HfTiCo2Ge4 (P4mm)

This crystal was built from HfTiNi2Ge4 (P4mm) by replacing Ni by Co.

The DFT code relaxed the cell in r2SCAN, with the DFT code's soft PAW datasets, plane waves to 500 eV, Gaussian smearing of 0.1 eV. A copy was also relaxed with the hybrid HSE06, PBEsol and the machine-learned potential MACE-MPA-0.

Computing times, on virtual CPUs of a shared AMD EPYC server
Method | k-points | One run
r2SCAN | 10×10×4 | 90 s on 1 CPU
PBEsol | 10×10×4 | 57 s on 1 CPU
r2SCAN (second run) | 10×10×4 | 63 s on 1 CPU
HSE06 | 8×8×3 | 65 s on 4 CPUs
MACE-MPA-0 | n/a | under 1 s on 1 CPU
One run is the wall time to compute the 8-atom cell from scratch, at fixed geometry with those k-points, plus any analysis of its bands, orbitals and charges, which differs between methods.

The properties listed below are for a state with no moment on Co. HSE06 tends to make a metal's bands too wide and its moments too large, so a GGA is often nearer to measurement. The density of states is a broadened average over interpolated bands, and can be 20% or more from the value at the Fermi level itself.

Property | r2SCAN | HSE06 | PBEsol | MACE-MPA-0
Formation energy (eV/atom) | −0.399 | −0.346 | −0.534 | −0.434
Volume per atom (Å³) | 14.97 | 14.87 | 14.68 | 15.33
Bulk modulus (GPa) | 140 | 144 | 143 | 129
Density of states at E_F (states/eV per atom) | 0.48 | 0.29 | 0.56 | n/a
Shear modulus (GPa) | 85 | 93 | 84 | 67
Debye temperature from elasticity (K) | 416 | 434 | 414 | 373
Highest phonon at Γ (cm⁻¹) | n/a | 329 | 316 | 281

It has no band gap in r2SCAN, and the states at the Fermi level are mainly Co d and Ti d. It has none in HSE06 either.

At 0 K, PBEsol finds no imaginary vibration at the zone centre.

The crystal is tetragonal (P4mm). Its primitive cell in POSCAR format:
HfTiCo2Ge4
1.0
3.7409 0 0
0 3.7409 0
0 0 8.5577
Ti Co Ge Hf
1 2 4 1
Direct
0.5 0.5 0.4935
0.5 0 0.7367
0 0.5 0.7367
0 0 0.5729
0.5 0.5 0.9003
0.5 0 0.2535
0 0.5 0.2535
0 0 0.997